Relaxed structures: TiCoNi3Si10

In TiCoNi3Si10, every Ni atom was replaced by Ru, Pd or Pt. Each began in the structure of TiCoNi3Si10, and the atoms and the lattice relaxed within its symmetry.

TiCoRu3Si10 (R3m), held on the lattice of TiCoNi3Si10, relaxed in PBE:
{"group": "R3m", "cell": {"a": 3.76, "c": 51.128}, "sites": [["Co", "3a", 0, 0, 0.796], ["Ru", "3a", 0, 0, 0.0027], ["Ru", "3a", 0, 0, 0.4018], ["Ru", "3a", 0, 0, 0.6033], ["Si", "3a", 0, 0, 0.0491], ["Si", "3a", 0, 0, 0.1455], ["Si", "3a", 0, 0, 0.247], ["Si", "3a", 0, 0, 0.3551], ["Si", "3a", 0, 0, 0.4488], ["Si", "3a", 0, 0, 0.557], ["Si", "3a", 0, 0, 0.6495], ["Si", "3a", 0, 0, 0.7533], ["Si", "3a", 0, 0, 0.8381], ["Si", "3a", 0, 0, 0.9558], ["Ti", "3a", 0, 0, 0.197]]}
